Bi3TeSe3 (P21/m)

The starting structure is a calculated one from the Alexandria database (agm005959202).

Method
r2SCAN: meta-GGA DFT (our DFT code), gave the structure
PBEsol: plane-wave DFT (our DFT code), relaxed for itself
MACE-MPA-0: machine-learned potential, relaxed for itself

Computing times, on virtual CPUs of a shared AMD EPYC server
Method | k-points | One run
r2SCAN (our DFT code) | 4×8×3 | 2 min on 2 CPUs
r2SCAN (VASP) | 4×8×3 | not given
PBEsol (our DFT code) | 4×8×3 | 86 s on 2 CPUs
r2SCAN+SOC (our DFT code) | 4×8×3 | 89 s on 8 CPUs
HISS (our DFT code) | 2×4×2 | 2.5 min on 2 CPUs
HSE06 (our DFT code) | 4×8×3 | 2.1 min on 12 CPUs
MACE-MPA-0 | n/a | under 1 s on 1 CPU
One run is the wall time to compute the 14-atom cell from scratch, at fixed geometry with those k-points, plus any analysis of its bands, orbitals and charges, which differs between methods.

The density of states is a broadened average over interpolated bands, and can be 20% or more from the value at the Fermi level itself.

Structure
{"space_group": "P21/m (No. 11)", "abc_angstrom": [9.358, 4.11, 12.004], "angles": [90, 91.06, 90], "sites": [["Se", "2e", 0.8776, 0.25, 0.1274], ["Se", "2e", 0.1365, 0.75, 0.3707], ["Se", "2e", 0.4106, 0.25, 0.6238], ["Te", "2e", 0.3782, 0.25, 0.1215], ["Bi", "2e", 0.1164, 0.75, 0.1372], ["Bi", "2e", 0.3526, 0.25, 0.8537], ["Bi", "2e", 0.351, 0.25, 0.3868]]}

Properties
Formation energy (eV/atom): r2SCAN gives −0.268, PBEsol gives −0.242, MACE-MPA-0 gives −0.314
Volume per atom (Å³): r2SCAN gives 32.97, PBEsol gives 32.06, MACE-MPA-0 gives 33.79
Bulk modulus (GPa): PBEsol gives 37, MACE-MPA-0 gives 27
Density of states within 0.4 eV of E_F (states/eV per atom): r2SCAN gives 0.32, PBEsol gives 0.32
Shear modulus (GPa): PBEsol gives 12, MACE-MPA-0 gives 12
Debye temperature from elasticity (K): PBEsol gives 137, MACE-MPA-0 gives 134

It has no band gap in r2SCAN, and the states at the Fermi level are mainly Bi p. It has none in HSE06 either.

Stability
At 0 K, PBEsol finds no imaginary vibration at the zone centre.